Relaxed structures: SrAl2O4

In SrAl2O4, a fraction x of the Sr atoms was replaced by Ba. Every composition used one cell of 14 atoms with 2 of these sites, and the atoms and the lattice relaxed.

SrAl2O4 (C2), relaxed in LDA (VASP):
{"group": "C2", "cell": {"a": 8.887, "b": 5.018, "c": 8.384, "beta": 93.56}, "sites": [["Al", "4c", 0.1662, 0.4745, 0.5519], ["Al", "4c", 0.1673, 0.5351, 0.9437], ["O", "2a", 0, 0.6791, 0], ["O", "2b", 0, 0.2933, 0.5], ["O", "4c", 0.1675, 0.619, 0.7418], ["O", "4c", 0.1703, 0.1893, 0.9702], ["O", "4c", 0.1862, 0.7425, 0.4231], ["Sr", "4c", 0.0138, 0, 0.2402]]}

SrAl2O4 (C2), relaxed in MS0 (VASP):
{"group": "C2", "cell": {"a": 9.004, "b": 5.089, "c": 8.528, "beta": 93.74}, "sites": [["Al", "4c", 0.1659, 0.4807, 0.5532], ["Al", "4c", 0.167, 0.5308, 0.9438], ["O", "2a", 0, 0.6665, 0], ["O", "2b", 0, 0.3078, 0.5], ["O", "4c", 0.1664, 0.6085, 0.744], ["O", "4c", 0.1749, 0.1892, 0.9697], ["O", "4c", 0.1869, 0.7535, 0.4327], ["Sr", "4c", 0.0117, 0.9967, 0.242]]}

SrAl2O4 (C2), relaxed in HSE06 (VASP):
{"group": "C2", "cell": {"a": 8.996, "b": 5.083, "c": 8.517, "beta": 93.87}, "sites": [["Al", "4c", 0.166, 0.4807, 0.5532], ["Al", "4c", 0.1672, 0.531, 0.9437], ["O", "2a", 0, 0.6671, 0], ["O", "2b", 0, 0.3068, 0.5], ["O", "4c", 0.1668, 0.6105, 0.744], ["O", "4c", 0.1746, 0.1888, 0.9686], ["O", "4c", 0.1866, 0.7532, 0.4318], ["Sr", "4c", 0.0118, 0.9954, 0.2418]]}

SrAl2O4 (C2), relaxed in AM05 (SIESTA):
{"group": "C2", "cell": {"a": 8.981, "b": 5.094, "c": 8.522, "beta": 93.18}, "sites": [["Al", "4c", 0.1662, 0.4758, 0.5522], ["Al", "4c", 0.1676, 0.5341, 0.9444], ["O", "2a", 0, 0.6796, 0], ["O", "2b", 0, 0.2953, 0.5], ["O", "4c", 0.1689, 0.6149, 0.7428], ["O", "4c", 0.1703, 0.1895, 0.9715], ["O", "4c", 0.1861, 0.7445, 0.4252], ["Sr", "4c", 0.0132, 0.0004, 0.2412]]}

BaSrAl4O8 (P1), unstable to distortion according to a learned potential, relaxed in LDA (VASP):
14
Lattice="4.449 -2.5122 0.0237 4.4817 2.5696 0.0429 -0.4648 0.0283 8.5447" pbc="T T T"
O 2.832 -1.559 0.209
Al 2.911 0.168 0.469
Ba 4.388 -2.458 2.134
O 2.95 0.449 2.2
O 6.002 1.311 3.748
Al 2.814 -0.086 3.871
O 4.254 -0.943 4.428
Al 5.72 -0.042 4.8
O 2.617 1.346 4.841
O 5.673 0.65 6.397
Sr 8.421 0.076 6.576
Al 5.478 0.23 8.076
O 5.491 -1.501 8.362
O 3.929 0.932 8.466

BaSrAl4O8 (P1), unstable to distortion according to a learned potential, relaxed in MS0 (VASP):
14
Lattice="4.5092 -2.5666 0.0112 4.5285 2.6012 0.0487 -0.4781 0.0604 8.6764" pbc="T T T"
O 7.294 1.007 0.325
Al 2.928 0.137 0.48
Ba 4.43 -2.511 2.163
O 3.019 0.424 2.214
Al 2.863 -0.033 3.91
O 6.06 1.428 3.914
O 4.315 -0.862 4.481
O 2.65 1.448 4.807
Al 5.803 -0.003 4.874
O 5.785 0.578 6.52
Sr 8.562 0.038 6.623
Al 5.52 0.208 8.205
O 5.557 -1.524 8.512
O 3.932 0.876 8.526

BaSrAl4O8 (P1), unstable to distortion according to a learned potential, relaxed in HSE06 (VASP):
14
Lattice="4.5033 -2.5618 0.007 4.5238 2.5983 0.0444 -0.4855 0.0602 8.6679" pbc="T T T"
O 7.285 1.006 0.326
Al 2.922 0.14 0.477
Ba 4.428 -2.505 2.152
O 3.009 0.433 2.21
Al 2.856 -0.036 3.905
O 6.05 1.421 3.895
O 4.308 -0.868 4.474
O 2.646 1.441 4.812
Al 5.794 -0.003 4.864
O 5.774 0.59 6.507
Sr 8.544 0.033 6.607
Al 5.506 0.211 8.191
O 5.537 -1.522 8.49
O 3.918 0.881 8.513

BaSrAl4O8 (P1), unstable to distortion according to a learned potential, relaxed in AM05 (SIESTA):
14
Lattice="4.4954 -2.5534 0.0373 4.5297 2.6139 0.0585 -0.4429 0.0314 8.697" pbc="T T T"
O 2.855 -1.581 0.212
Al 2.941 0.165 0.483
Ba 4.421 -2.502 2.197
O 2.989 0.423 2.239
Al 2.858 -0.073 3.946
O 6.07 1.363 3.871
O 4.315 -0.94 4.514
Al 5.797 -0.03 4.904
O 2.675 1.398 4.896
O 5.769 0.623 6.541
Sr 8.54 0.082 6.71
Al 5.561 0.229 8.248
O 5.57 -1.52 8.554
O 3.993 0.951 8.622

BaAl2O4 (C2), relaxed in MS0 (VASP):
{"group": "C2", "cell": {"a": 9.034, "b": 5.216, "c": 8.891, "beta": 90.23}, "sites": [["Al", "4c", 0.1666, 0.5063, 0.5543], ["Al", "4c", 0.1668, 0.5067, 0.9457], ["Ba", "4c", 0, 0.0051, 0.25], ["O", "2a", 0, 0.6496, 0], ["O", "2b", 0, 0.3604, 0.5], ["O", "4c", 0.1667, 0.5139, 0.75], ["O", "4c", 0.1778, 0.8265, 0.4966], ["O", "4c", 0.178, 0.183, 0.9969]]}

BaAl2O4 (C2), relaxed in HSE06 (VASP):
{"group": "C2", "cell": {"a": 9.02, "b": 5.208, "c": 8.885, "beta": 90.26}, "sites": [["Al", "4c", 0.1666, 0.5063, 0.5541], ["Al", "4c", 0.1668, 0.5067, 0.9459], ["Ba", "4c", 0, 0.0048, 0.25], ["O", "2a", 0, 0.6507, 0], ["O", "2b", 0, 0.359, 0.5], ["O", "4c", 0.1667, 0.5148, 0.75], ["O", "4c", 0.1771, 0.827, 0.4963], ["O", "4c", 0.1773, 0.182, 0.9965]]}

BaAl2O4 (C2), relaxed in AM05 (SIESTA):
{"group": "C2", "cell": {"a": 9.026, "b": 5.213, "c": 8.936, "beta": 90.01}, "sites": [["Al", "4c", 0.1667, 0.5067, 0.5532], ["Al", "4c", 0.1667, 0.5066, 0.9468], ["Ba", "4c", 0.0001, 0.0065, 0.75], ["O", "2a", 0, 0.6597, 0], ["O", "2b", 0, 0.3534, 0.5], ["O", "4c", 0.1667, 0.5071, 0.75], ["O", "4c", 0.1734, 0.8331, 0.4998], ["O", "4c", 0.1734, 0.1799, 0.9998]]}
